Computed properties of Ba6Sr6Pb4S3O (Fmm2)

Ba6Sr6Pb4S3O was derived from Ba3Sr3Pb2O2 (P-4m2; itself made from Ba3PbO by substitution) by replacing 75% of the O by S in an ordered pattern.

We optimised the atoms and lattice with plane-wave PBE in VASP, keeping the symmetry. For comparison we relaxed it with the machine-learned potential SevenNet-0.

Computing times, on virtual CPUs of a shared server
Method | k-points | One run
PBE (VASP) | 4×4×4 | 6 min on 16 CPUs
SevenNet-0 | n/a | under 1 s on 1 CPU
One run is the wall time to compute the 20-atom cell from scratch, at fixed geometry with those k-points, plus any analysis of its bands, orbitals and charges, which differs between methods.

A machine-learned potential finds that this structure, once disturbed, distorts and gains at least 49 meV per atom. The formation energy's elemental references include the S8 molecule.

Method | Formation energy (eV/atom) | Volume per atom (Å³)
PBE | −1.104 | 38.47
SevenNet-0 | −1.127 | 36.37

It has no band gap in PBE.

At 0 K, SevenNet-0 finds it unstable, with imaginary vibration at the zone centre (down to 98i cm⁻¹).

The crystal is orthorhombic (Fmm2). Its primitive cell in extended XYZ format, in Å:
20
Lattice="-5.7375 5.8433 0 -5.7375 -5.8433 0 5.7375 0 11.4742" pbc="T T T"
S -2.869 -2.922 2.868
S -2.869 2.922 3.094
S -2.869 -2.922 8.519
O -2.869 2.922 8.472
Sr -5.74 -2.922 3.037
Sr -5.735 2.922 3.037
Sr 2.869 -0.084 8.518
Sr -2.869 0.084 8.518
Sr -2.869 -2.922 5.73
Sr -2.869 2.922 5.977
Ba -8.606 -0.004 2.833
Ba -2.869 0.004 2.833
Ba -2.869 2.922 11.266
Ba -2.869 2.922 0.014
Ba -0.157 2.922 8.566
Ba 0.157 -2.922 8.566
Pb -5.738 0 11.41
Pb 0 0 11.41
Pb 0 0 5.774
Pb -5.738 0 5.774